Relaxed structures: YSc6InN8

Biaxial strain was applied to YSc6InN8 in the (001) plane. Positive strain is tensile. Indices refer to the conventional cell of the ordered crystal (C2/m). On the tetragonal axes of the simpler crystal in which Y and In aren't told apart, (001) is of the type {101}. The atoms and the rest of the lattice relaxed, so that the only stress is the imposed one.

YSc6InN8 (C2/m), +1% biaxial strain in the (001) plane, relaxed in r2SCAN (VASP):
{"group": "C2/m", "cell": {"a": 10.36, "b": 4.643, "c": 9.102, "beta": 116.68}, "sites": [["In", "2a", 0, 0, 0], ["N", "2b", 0, 0.5, 0], ["N", "2d", 0, 0.5, 0.5], ["N", "4i", 0.0019, 0, 0.2478], ["N", "4i", 0.2399, 0.5, 0.8717], ["N", "4i", 0.2422, 0.5, 0.3693], ["Sc", "4i", 0.0011, 0.5, 0.2473], ["Sc", "4i", 0.248, 0.5, 0.1216], ["Sc", "4i", 0.2493, 0, 0.3717], ["Y", "2c", 0, 0, 0.5]]}

YSc6InN8 (C2/m), +1% biaxial strain in the (001) plane, relaxed in PBEsol (VASP):
{"group": "C2/m", "cell": {"a": 10.286, "b": 4.608, "c": 9.037, "beta": 116.7}, "sites": [["In", "2a", 0, 0, 0], ["N", "2b", 0, 0.5, 0], ["N", "2d", 0, 0.5, 0.5], ["N", "4i", 0.0022, 0, 0.2488], ["N", "4i", 0.2389, 0.5, 0.8714], ["N", "4i", 0.2423, 0.5, 0.3691], ["Sc", "4i", 0.0009, 0.5, 0.2476], ["Sc", "4i", 0.2479, 0.5, 0.1217], ["Sc", "4i", 0.2493, 0, 0.3719], ["Y", "2c", 0, 0, 0.5]]}

YSc6InN8 (C2/m), +2% biaxial strain in the (001) plane, relaxed in r2SCAN (VASP):
{"group": "C2/m", "cell": {"a": 10.463, "b": 4.689, "c": 9.069, "beta": 116.86}, "sites": [["In", "2a", 0, 0, 0], ["N", "2b", 0, 0.5, 0], ["N", "2d", 0, 0.5, 0.5], ["N", "4i", 0.0026, 0, 0.2476], ["N", "4i", 0.2392, 0.5, 0.8714], ["N", "4i", 0.2425, 0.5, 0.3695], ["Sc", "4i", 0.0014, 0.5, 0.2476], ["Sc", "4i", 0.2475, 0.5, 0.1212], ["Sc", "4i", 0.2494, 0, 0.3717], ["Y", "2c", 0, 0, 0.5]]}

YSc6InN8 (C2/m), +2% biaxial strain in the (001) plane, relaxed in PBEsol (VASP):
{"group": "C2/m", "cell": {"a": 10.388, "b": 4.654, "c": 9.006, "beta": 116.91}, "sites": [["In", "2a", 0, 0, 0], ["N", "2b", 0, 0.5, 0], ["N", "2d", 0, 0.5, 0.5], ["N", "4i", 0.0029, 0, 0.2487], ["N", "4i", 0.2382, 0.5, 0.8711], ["N", "4i", 0.2425, 0.5, 0.3693], ["Sc", "4i", 0.0013, 0.5, 0.2479], ["Sc", "4i", 0.2473, 0.5, 0.1213], ["Sc", "4i", 0.2493, 0, 0.3719], ["Y", "2c", 0, 0, 0.5]]}

YSc6InN8 (C2/m), +3% biaxial strain in the (001) plane, relaxed in r2SCAN (VASP):
{"group": "C2/m", "cell": {"a": 10.566, "b": 4.735, "c": 9.036, "beta": 117.0}, "sites": [["In", "2a", 0, 0, 0], ["N", "2b", 0, 0.5, 0], ["N", "2d", 0, 0.5, 0.5], ["N", "4i", 0.0034, 0, 0.2475], ["N", "4i", 0.2385, 0.5, 0.8712], ["N", "4i", 0.2427, 0.5, 0.3696], ["Sc", "4i", 0.0018, 0.5, 0.248], ["Sc", "4i", 0.2468, 0.5, 0.1208], ["Sc", "4i", 0.2494, 0, 0.3717], ["Y", "2c", 0, 0, 0.5]]}

YSc6InN8 (C2/m), +3% biaxial strain in the (001) plane, other dimensions held, relaxed in r2SCAN (VASP):
{"group": "C2/m", "cell": {"a": 10.565, "b": 4.735, "c": 9.19, "beta": 117.13}, "sites": [["In", "2a", 0, 0, 0], ["N", "2b", 0, 0.5, 0], ["N", "2d", 0, 0.5, 0.5], ["N", "4i", 0.0031, 0, 0.2479], ["N", "4i", 0.2392, 0.5, 0.8718], ["N", "4i", 0.2425, 0.5, 0.369], ["Sc", "4i", 0.0019, 0.5, 0.2477], ["Sc", "4i", 0.2473, 0.5, 0.1207], ["Sc", "4i", 0.2493, 0, 0.3712], ["Y", "2c", 0, 0, 0.5]]}
